Relaxed structures: HfTiGeSi3

In HfTiGeSi3, a fraction x of the Hf atoms was replaced by Zr. Every composition used one cell of 12 atoms with 2 of these sites, and the atoms and the lattice relaxed.

HfTiGeSi3 (C2), relaxed in GAM (VASP):
{"group": "C2", "cell": {"a": 4.818, "b": 8.133, "c": 4.954, "beta": 118.88}, "sites": [["Ge", "2a", 0, 0.8368, 0], ["Hf", "2a", 0, 0.4987, 0], ["Si", "2a", 0, 0.1605, 0], ["Si", "2b", 0, 0.5927, 0.5], ["Si", "2b", 0, 0.9128, 0.5], ["Ti", "2b", 0, 0.2486, 0.5]]}

HfZrTi2Ge2Si6 (C2), relaxed in GAM (VASP):
{"group": "C2", "cell": {"a": 8.694, "b": 8.15, "c": 4.829, "beta": 90.24}, "sites": [["Ge", "2a", 0, 0.8365, 0], ["Ge", "2b", 0, 0.337, 0.5], ["Hf", "2a", 0, 0.4985, 0], ["Si", "2a", 0, 0.1607, 0], ["Si", "2b", 0, 0.6597, 0.5], ["Si", "4c", 0.2495, 0.5931, 0.2496], ["Si", "4c", 0.2495, 0.4129, 0.7506], ["Ti", "4c", 0.25, 0.2485, 0.2499], ["Zr", "2b", 0, 0.9986, 0.5]]}

HfZrTi2Ge2Si6 (C2), relaxed in HSE06 (our DFT code):
{"group": "C2", "cell": {"a": 8.762, "b": 8.546, "c": 4.971, "beta": 90.06}, "sites": [["Ge", "2a", 0, 0.1632, 0], ["Ge", "2b", 0, 0.6625, 0.5], ["Hf", "2a", 0, 0.4998, 0], ["Si", "2a", 0, 0.8382, 0], ["Si", "2b", 0, 0.3395, 0.5], ["Si", "4c", 0.2495, 0.4065, 0.7504], ["Si", "4c", 0.2495, 0.5901, 0.2496], ["Ti", "4c", 0.25, 0.2519, 0.2499], ["Zr", "2b", 0, 0.9999, 0.5]]}
